Relaxed structures: Fe2CoNi2

Films of Fe2CoNi2 were cut with (0001) or (10-11) faces. Each has the bulk's composition, and bare surfaces. Indices refer to the conventional cell of the ordered crystal (R-3m). The in-plane lattice was held at the bulk's, and all atoms relaxed.

The (0001) surface of Fe2CoNi2 (R-3m), 10.1 Å film, spin-polarized, relaxed in r2SCAN:
5
Lattice="2.5097 0 0 -1.2549 2.1735 0 0 0 21.065" pbc="T T F"
Ni 0 0 6.483
Fe 0 1.449 8.457
Co 1.255 0.724 10.532
Fe 0 0 12.608
Ni 0 1.449 14.582

The (0001) surface of Fe2CoNi2 (R-3m), 10.1 Å film, spin-polarized, relaxed in PBEsol:
5
Lattice="2.4697 0 0 -1.2348 2.1388 0 0 0 21.065" pbc="T T F"
Ni 0 0 6.522
Fe 0 1.426 8.489
Co 1.235 0.713 10.532
Fe 0 0 12.576
Ni 0 1.426 14.543

The (10-11) surface of Fe2CoNi2 (R-3m), 8.5 Å film, spin-polarized, relaxed in r2SCAN (doubtful: the cells may differ in a second way, such as a distortion that only some of them made, so their differences needn't come from the stated change):
20
Lattice="2.5097 0 0 -1.2549 10.2394 0 0 0 21.1087" pbc="T T F"
Fe 1.255 8.481 6.92
Ni 0 4.458 6.964
Co 1.255 0.186 7.568
Fe 0 2.203 7.713
Ni 1.255 6.302 7.905
Ni 1.255 4.017 8.952
Fe 0 8.079 9.038
Co 1.255 10.066 9.53
Fe 1.255 1.825 9.939
Ni 0 5.854 10.049
Ni 0 3.624 11.06
Fe 1.255 7.653 11.17
Co 0 9.652 11.579
Fe 0 1.399 12.071
Ni 1.255 5.461 12.157
Ni 1.255 3.176 13.204
Fe 0 7.275 13.396
Co 1.255 9.292 13.541
Ni 0 5.02 14.145
Fe 1.255 0.997 14.189

The (10-11) surface of Fe2CoNi2 (R-3m), 8.5 Å film, spin-polarized, relaxed in PBEsol (doubtful: the cells may differ in a second way, such as a distortion that only some of them made, so their differences needn't come from the stated change):
20
Lattice="2.4697 0 0 -1.2348 10.1259 0 0 0 21.1087" pbc="T T F"
Fe 1.235 8.254 6.808
Ni 0 4.249 6.987
Co 1.235 0.044 7.539
Fe 0 2.068 7.853
Ni 1.235 6.117 7.855
Fe 0 7.933 8.909
Ni 1.235 3.894 9.003
Co 1.235 9.908 9.525
Fe 1.235 1.755 10.048
Ni 0 5.787 10.003
Ni 0 3.586 11.106
Fe 1.235 7.618 11.061
Co 0 9.591 11.584
Ni 1.235 5.479 12.106
Fe 0 1.44 12.199
Ni 1.235 3.256 13.253
Fe 0 7.305 13.256
Co 1.235 9.329 13.569
Ni 0 5.124 14.122
Fe 1.235 1.119 14.301
